Crystal record: Ga4AlP2N3 (Cm)

Ga4AlP2N3 was derived from Ga4AlP5 (Imm2; itself made from GaP by substitution) by replacing 60% of the P by N in an ordered pattern.

How was it computed?
Structure relaxed by PBE in the program Quantum ESPRESSO. Also run on that structure: r2SCAN (VASP). Relaxed separately: the machine-learned potential SevenNet-0.

Computing times, on virtual CPUs of a shared server
Method | k-points | One run
PBE (Quantum ESPRESSO) | 6×6×6 | 2.4 min on 8 CPUs
r2SCAN (VASP) | 6×6×6 | not given
SevenNet-0 | n/a | under 1 s on 1 CPU
One run is the wall time to compute the 10-atom cell from scratch, at fixed geometry with those k-points, plus any analysis of its bands, orbitals and charges, which differs between methods.

The formation energy's elemental references include orthorhombic P.

Where are the atoms?
data_Ga4AlP2N3
_symmetry_space_group_name_H-M 'Cm'
_symmetry_Int_Tables_number 8
_cell_length_a 17.99
_cell_length_b 3.481
_cell_length_c 4.911
_cell_angle_alpha 90
_cell_angle_beta 105.78
_cell_angle_gamma 90
loop_
_atom_site_label
_atom_site_fract_x
_atom_site_fract_y
_atom_site_fract_z
Al1 0.5002 0 0.5624
N1 0.1978 0 0.4406
N2 0.5998 0 0.8421
P1 0.0062 0 0.2619
N3 0.4025 0 0.6529
P2 0.7936 0 0.0401
Ga1 0.6848 0 0.6489
Ga2 0.1131 0 0.0793
Ga3 0.9009 0 0.8702
Ga4 0.3012 0 0.3516

What does the calculation predict?
Property | Method and value
Band gap (eV) | PBE gives 0.06, r2SCAN gives 0.38
Formation energy (eV/atom) | PBE gives −0.369, SevenNet-0 gives −0.288
Volume per atom (Å³) | PBE gives 14.80, SevenNet-0 gives 15.20
Bulk modulus (GPa) | SevenNet-0 gives 75
Harmonic-mean electron mass (m_e) | r2SCAN gives 0.144

The hybrid HSE06@PBE in the program GPAW has no result, as it needs a gap in the underlying bands, and they have none.

What is known of its stability?
At 0 K, SevenNet-0 finds no imaginary vibration in a supercell of 80 atoms. Its PBE energy of mixing from Ga4AlP5 and Ga4AlN5 in the Imm2 structure is +199 meV/atom.